Computed properties of W2Ru3Pt3Al4 (I4/mmm)

This crystal was derived from WIr3Al2 (P4/mmm) by replacing Ir by Ru, then replacing 50% of the Ru by Pt in an ordered pattern.

We optimised the atoms and lattice with plane-wave r2SCAN in our DFT code, keeping the symmetry. For comparison we relaxed it with the hybrid HSE06 (our DFT code), PBEsol (our DFT code) and the machine-learned potential MACE-MPA-0.

Computing times, on virtual CPUs of a shared AMD EPYC server
Method | k-points | One run
r2SCAN (our DFT code) | 7×7×7 | 75 s on 1 CPU
r2SCAN (VASP) | 7×7×7 | not given
PBEsol (our DFT code) | 7×7×7 | 52 s on 1 CPU
rMS-RPBEl (VASP) | 7×7×7 | not given
r2SCAN+SOC (our DFT code) | 7×7×7 | 70 s on 2 CPUs
HSE06 (our DFT code) | 7×7×7 | 56 s on 12 CPUs
MACE-MPA-0 | n/a | under 1 s on 1 CPU
One run is the wall time to compute the 12-atom cell from scratch, at fixed geometry with those k-points, plus any analysis of its bands, orbitals and charges, which differs between methods.

HSE06 tends to make a metal's bands too wide and its moments too large, so a GGA is often nearer to measurement. The density of states is a broadened average over interpolated bands, and can be 20% or more from the value at the Fermi level itself.

Tetragonal, I4/mmm (No. 139), with a = 4.079 Å, c = 20.169 Å
Al 8g (0, 1/2, 0.0779)
W 4d (0, 1/2, 1/4)
Pt 2b (0, 0, 1/2), 4e (0, 0, 0.1540)
Ru 2a (0, 0, 0), 4e (0, 0, 0.3406)

Formation energy (eV/atom): r2SCAN gives −0.685, HSE06 gives −0.792, PBEsol gives −0.638, MACE-MPA-0 gives −0.625
Volume per atom (Å³): r2SCAN gives 13.98, HSE06 gives 13.83, PBEsol gives 13.88, MACE-MPA-0 gives 14.24
Bulk modulus (GPa): HSE06 gives 262, PBEsol gives 244, MACE-MPA-0 gives 240
Density of states within 0.4 eV of E_F (states/eV per atom): r2SCAN gives 0.30, HSE06 gives 0.17, PBEsol gives 0.35
Shear modulus (GPa): HSE06 gives 155, PBEsol gives 131, MACE-MPA-0 gives 109
Debye temperature from elasticity (K): HSE06 gives 464, PBEsol gives 427, MACE-MPA-0 gives 393

It has no band gap in r2SCAN, and the states at the Fermi level are mainly W d and Ru d. It has none in HSE06 either.

At 0 K, r2SCAN finds no imaginary vibration at the zone centre.